Relaxed structures: HfTi4Se10

Biaxial strain was applied to HfTi4Se10 in the (0001) plane. Positive strain is tensile. The atoms and the rest of the lattice relaxed, so that the only stress is the imposed one.

HfTi4Se10 (P-3m1), -1.5% biaxial strain in the (0001) plane, relaxed in PBE+D3(BJ) (VASP):
{"group": "P-3m1", "cell": {"a": 3.481, "c": 29.616}, "sites": [["Hf", "1b", 0, 0, 0.5], ["Se", "2d", "1/3", "2/3", 0.1512], ["Se", "2d", "1/3", "2/3", 0.3489], ["Se", "2d", "1/3", "2/3", 0.5571], ["Se", "2d", "1/3", "2/3", 0.7561], ["Se", "2d", "1/3", "2/3", 0.9537], ["Ti", "2c", 0, 0, 0.0988], ["Ti", "2c", 0, 0, 0.2964]]}

HfTi4Se10 (P-3m1), -0.75% biaxial strain in the (0001) plane, relaxed in PBE+D3(BJ) (VASP):
{"group": "P-3m1", "cell": {"a": 3.508, "c": 29.51}, "sites": [["Hf", "1b", 0, 0, 0.5], ["Se", "2d", "1/3", "2/3", 0.151], ["Se", "2d", "1/3", "2/3", 0.3486], ["Se", "2d", "1/3", "2/3", 0.5568], ["Se", "2d", "1/3", "2/3", 0.756], ["Se", "2d", "1/3", "2/3", 0.9536], ["Ti", "2c", 0, 0, 0.0987], ["Ti", "2c", 0, 0, 0.2963]]}

HfTi4Se10 (P-3m1), +0.75% biaxial strain in the (0001) plane, relaxed in PBE+D3(BJ) (VASP):
{"group": "P-3m1", "cell": {"a": 3.561, "c": 29.309}, "sites": [["Hf", "1b", 0, 0, 0.5], ["Se", "2d", "1/3", "2/3", 0.1506], ["Se", "2d", "1/3", "2/3", 0.3481], ["Se", "2d", "1/3", "2/3", 0.5564], ["Se", "2d", "1/3", "2/3", 0.7557], ["Se", "2d", "1/3", "2/3", 0.9532], ["Ti", "2c", 0, 0, 0.0987], ["Ti", "2c", 0, 0, 0.2962]]}

HfTi4Se10 (P-3m1), +1.5% biaxial strain in the (0001) plane, relaxed in PBE+D3(BJ) (VASP):
{"group": "P-3m1", "cell": {"a": 3.587, "c": 29.199}, "sites": [["Hf", "1b", 0, 0, 0.5], ["Se", "2d", "1/3", "2/3", 0.1503], ["Se", "2d", "1/3", "2/3", 0.3478], ["Se", "2d", "1/3", "2/3", 0.5562], ["Se", "2d", "1/3", "2/3", 0.7557], ["Se", "2d", "1/3", "2/3", 0.9531], ["Ti", "2c", 0, 0, 0.0987], ["Ti", "2c", 0, 0, 0.2961]]}

HfTi4Se10 (P-3m1), +1.5% biaxial strain in the (0001) plane, other dimensions held, relaxed in PBE+D3(BJ) (VASP):
{"group": "P-3m1", "cell": {"a": 3.587, "c": 29.405}, "sites": [["Hf", "1b", 0, 0, 0.5], ["Se", "2d", "1/3", "2/3", 0.15], ["Se", "2d", "1/3", "2/3", 0.3475], ["Se", "2d", "1/3", "2/3", 0.5559], ["Se", "2d", "1/3", "2/3", 0.7554], ["Se", "2d", "1/3", "2/3", 0.9528], ["Ti", "2c", 0, 0, 0.0986], ["Ti", "2c", 0, 0, 0.2961]]}
